Crystal record: TlRbSn2I6 (P4/mmm)

TlRbSn2I6 was built from CsRbSn2Br6 (P4/mmm; itself made from CsSnI3 by substitution) by replacing Br by I, then replacing Cs by Tl.

Method
We optimised the atoms and lattice with plane-wave PBE in GPAW, keeping the symmetry. We then ran the hybrid HSE06 (VASP) and r2SCAN (VASP) on the result. For comparison we relaxed it with the machine-learned potential PET-OMat-S.

Computing times, on virtual CPUs of a shared server
Method | k-points | One run
PBE (GPAW) | 4×4×2 | 4 min on 2 CPUs
r2SCAN (VASP) | 4×4×2 | not given
HSE06 (VASP) | 2×2×1 | not given
PET-OMat-S | n/a | 2.5 s on 1 CPU
One run is the wall time to compute the 10-atom cell from scratch, at fixed geometry with those k-points, plus any analysis of its bands, orbitals and charges, which differs between methods.

A machine-learned potential finds that this structure, once disturbed, distorts and gains at least 68 meV per atom. Spin-orbit coupling is left out of the properties listed below, though the crystal holds I and Tl. The formation energy's elemental references include the I2 molecule.

Structure
Tetragonal, P4/mmm (No. 123), with a = 6.252 Å, c = 12.512 Å
I 1a (0, 0, 0), 4i (0, 1/2, 0.2395), 1b (0, 0, 1/2)
Rb 1d (1/2, 1/2, 1/2)
Sn 2g (0, 0, 0.2480)
Tl 1c (1/2, 1/2, 0)

Sn has 6 I at 3.10 to 3.15 Å.

Stability
At 0 K, local-orbital PBE+D3(BJ) in the program CP2K finds it unstable, with imaginary vibration at the zone centre (down to 56i cm⁻¹).

Properties
Band gap (eV): PBE gives 0.42, HSE06 gives 0.95, r2SCAN gives 0.57
Formation energy (eV/atom): PBE gives −0.799, PET-OMat-S gives −0.810
Volume per atom (Å³): PBE gives 48.90, PET-OMat-S gives 48.80
Harmonic-mean electron mass (m_e): PBE gives 0.091
Harmonic-mean hole mass (m_e): PBE gives 0.05
Highest TO phonon at Γ (cm⁻¹): PET-OMat-S gives 111

In PBE the gap is direct; the valence edge is mainly I p and Sn s; the conduction edge is mainly Sn p. Local-orbital PBE+D3(BJ) in the program CP2K disagrees on the band gap, giving 0.08 eV. PBEsol in the program VASP disagrees on the band gap, giving 0.17 eV.